Relaxed structures: FeB4

The outermost plane of B on both faces of a (010) film of FeB4 was replaced by C, P or Ga. The film has 15 atoms in its cell. They relaxed, at the in-plane lattice that an earlier step gave it.

A (010) film of FeB4, about 8 Å thick, relaxed in PBEsol (VASP) (doubtful):
15
Lattice="2.9924 0 0 0 4.4787 0 0 0 20.2401" pbc="T T F"
B 0 1.262 6.468
B 0 2.852 6.818
Fe 1.496 0.062 7.476
B 0 1.507 8.184
B 0 3.323 8.426
B 1.496 1.07 9.151
B 1.496 3.723 9.408
Fe 0 2.239 10.12
B 1.496 0.755 10.832
B 1.496 3.408 11.089
B 0 1.156 11.814
B 0 2.972 12.057
Fe 1.496 4.417 12.764
B 0 1.627 13.422
B 0 3.216 13.772

A (010) film of FeB4, about 8 Å thick, with C for the outermost B, relaxed in PBEsol (VASP) (doubtful):
15
Lattice="2.9924 0 0 0 4.4787 0 0 0 20.3197" pbc="T T F"
C 0 1.212 6.689
B 0 2.697 6.894
Fe 1.496 0.099 7.525
B 0 1.451 8.266
B 0 3.322 8.438
B 1.496 1.032 9.246
B 1.496 3.67 9.374
Fe 0 2.239 10.16
B 1.496 0.809 10.946
B 1.496 3.447 11.073
B 0 1.157 11.882
B 0 3.028 12.054
Fe 1.496 4.379 12.795
B 0 1.782 13.426
C 0 3.267 13.631

A (010) film of FeB4, about 8 Å thick, with P for the outermost B, spin-polarized, relaxed in PBEsol (VASP):
15
Lattice="2.9924 0 0 0 4.4787 0 0 0 20.3197" pbc="T T F"
P 0 1.192 6.085
B 0 2.935 6.921
Fe 1.496 0.023 7.512
B 0 1.562 8.145
B 0 3.322 8.499
B 1.496 1.101 9.153
B 1.496 3.744 9.483
Fe 0 2.239 10.16
B 1.496 0.735 10.837
B 1.496 3.378 11.167
B 0 1.157 11.821
B 0 2.916 12.175
Fe 1.496 4.456 12.807
B 0 1.544 13.399
P 0 3.287 14.235

A (010) film of FeB4, about 8 Å thick, with Ga for the outermost B, spin-polarized, relaxed in PBEsol (VASP):
15
Lattice="2.9924 0 0 0 4.4787 0 0 0 20.3197" pbc="T T F"
Ga 0 1.392 6.15
B 0 3.43 6.521
Fe 1.496 4.389 7.56
B 0 3.027 8.233
B 0 1.265 8.398
B 1.496 3.466 9.261
B 1.496 0.844 9.364
Fe 0 2.239 10.16
B 1.496 3.634 10.956
B 1.496 1.012 11.059
B 0 3.214 11.922
B 0 1.452 12.087
Fe 1.496 0.09 12.76
B 0 1.049 13.799
Ga 0 3.087 14.17
